Relaxed structures: FeCo4Pt

Films of FeCo4Pt with (10-10) faces were cut to different thicknesses. Each has the bulk's composition, and bare surfaces. The in-plane lattice was held at the bulk's, and all atoms relaxed.

The (10-10) surface of FeCo4Pt (P6/mmm), 3.5 Å film, spin-polarized, relaxed in PBEsol:
6
Lattice="3.9859 0 0 0 5.0246 0 0 0 15.301" pbc="T T F"
Co 0 1.205 6.593
Co 0 3.82 6.593
Fe 1.993 0 7.651
Pt 1.993 2.512 7.651
Co 0 1.205 8.708
Co 0 3.82 8.708

The (10-10) surface of FeCo4Pt (P6/mmm), 3.5 Å film, spin-polarized, relaxed in r2SCAN:
6
Lattice="4.0481 0 0 0 5.0483 0 0 0 15.301" pbc="T T F"
Co 0 1.228 6.584
Co 0 3.82 6.584
Fe 2.024 0 7.651
Pt 2.024 2.524 7.651
Co 0 1.228 8.717
Co 0 3.82 8.717

The (10-10) surface of FeCo4Pt (P6/mmm), 6.9 Å film, spin-polarized, relaxed in PBEsol:
12
Lattice="3.9859 0 0 0 5.0246 0 0 0 18.7526" pbc="T T F"
Co 0 1.186 6.612
Co 0 3.839 6.612
Pt 1.993 2.512 7.552
Fe 1.993 0 7.673
Co 0 1.233 8.818
Co 0 3.792 8.818
Co 1.993 1.233 9.934
Co 1.993 3.792 9.934
Fe 0 0 11.08
Pt 0 2.512 11.201
Co 1.993 1.186 12.141
Co 1.993 3.839 12.141

The (10-10) surface of FeCo4Pt (P6/mmm), 6.9 Å film, spin-polarized, relaxed in r2SCAN:
12
Lattice="4.0481 0 0 0 5.0483 0 0 0 18.7526" pbc="T T F"
Co 0 1.197 6.578
Co 0 3.852 6.578
Pt 2.024 2.524 7.494
Fe 2.024 0 7.713
Co 0 1.239 8.813
Co 0 3.81 8.813
Co 2.024 1.239 9.939
Co 2.024 3.81 9.939
Fe 0 0 11.04
Pt 0 2.524 11.259
Co 2.024 1.197 12.174
Co 2.024 3.852 12.174

The (10-10) surface of FeCo4Pt (P6/mmm), 10.4 Å film, spin-polarized, relaxed in PBEsol:
18
Lattice="3.9859 0 0 0 5.0246 0 0 0 22.2041" pbc="T T F"
Co 0 1.186 6.609
Co 0 3.839 6.609
Pt 1.993 2.512 7.564
Fe 1.993 0 7.687
Co 0 1.212 8.808
Co 0 3.813 8.808
Co 1.993 1.199 9.944
Co 1.993 3.826 9.944
Fe 0 0 11.102
Pt 0 2.512 11.102
Co 1.993 1.199 12.26
Co 1.993 3.826 12.26
Co 0 1.212 13.396
Co 0 3.813 13.396
Fe 1.993 0 14.517
Pt 1.993 2.512 14.64
Co 0 1.186 15.595
Co 0 3.839 15.595

The (10-10) surface of FeCo4Pt (P6/mmm), 10.4 Å film, spin-polarized, relaxed in r2SCAN:
18
Lattice="4.0481 0 0 0 5.0483 0 0 0 22.2041" pbc="T T F"
Co 0 1.213 6.546
Co 0 3.835 6.546
Pt 2.024 2.524 7.491
Fe 2.024 0 7.63
Co 0 1.193 8.773
Co 0 3.855 8.773
Co 2.024 1.179 9.924
Co 2.024 3.87 9.924
Fe 0 0 11.102
Pt 0 2.524 11.102
Co 2.024 1.179 12.28
Co 2.024 3.87 12.28
Co 0 1.193 13.431
Co 0 3.855 13.431
Fe 2.024 0 14.574
Pt 2.024 2.524 14.713
Co 0 1.213 15.658
Co 0 3.835 15.658

The (10-10) surface of FeCo4Pt (P6/mmm), 13.8 Å film, spin-polarized, relaxed in PBEsol:
24
Lattice="3.9859 0 0 0 5.0246 0 0 0 25.6557" pbc="T T F"
Co 0 1.187 6.603
Co 0 3.838 6.603
Pt 1.993 2.512 7.56
Fe 1.993 0 7.683
Co 0 1.213 8.806
Co 0 3.811 8.806
Co 1.993 1.203 9.941
Co 1.993 3.821 9.941
Fe 0 0 11.099
Pt 0 2.512 11.117
Co 1.993 1.179 12.251
Co 1.993 3.846 12.251
Co 0 1.179 13.405
Co 0 3.846 13.405
Pt 1.993 2.512 14.539
Fe 1.993 0 14.557
Co 0 1.203 15.715
Co 0 3.821 15.715
Co 1.993 1.213 16.849
Co 1.993 3.811 16.849
Fe 0 0 17.973
Pt 0 2.512 18.096
Co 1.993 1.187 19.052
Co 1.993 3.838 19.052

The (10-10) surface of FeCo4Pt (P6/mmm), 13.8 Å film, spin-polarized, relaxed in r2SCAN:
24
Lattice="4.0481 0 0 0 5.0483 0 0 0 25.6557" pbc="T T F"
Co 0 1.205 6.515
Co 0 3.843 6.515
Pt 2.024 2.524 7.458
Fe 2.024 0 7.624
Co 0 1.205 8.745
Co 0 3.843 8.745
Co 2.024 1.19 9.902
Co 2.024 3.858 9.902
Fe 0 0 11.042
Pt 0 2.524 11.086
Co 2.024 1.167 12.245
Co 2.024 3.882 12.245
Co 0 1.167 13.411
Co 0 3.882 13.411
Fe 2.024 0 14.614
Pt 2.024 2.524 14.57
Co 0 1.19 15.754
Co 0 3.858 15.754
Co 2.024 1.205 16.91
Co 2.024 3.843 16.91
Fe 0 0 18.032
Pt 0 2.524 18.198
Co 2.024 1.205 19.141
Co 2.024 3.843 19.141
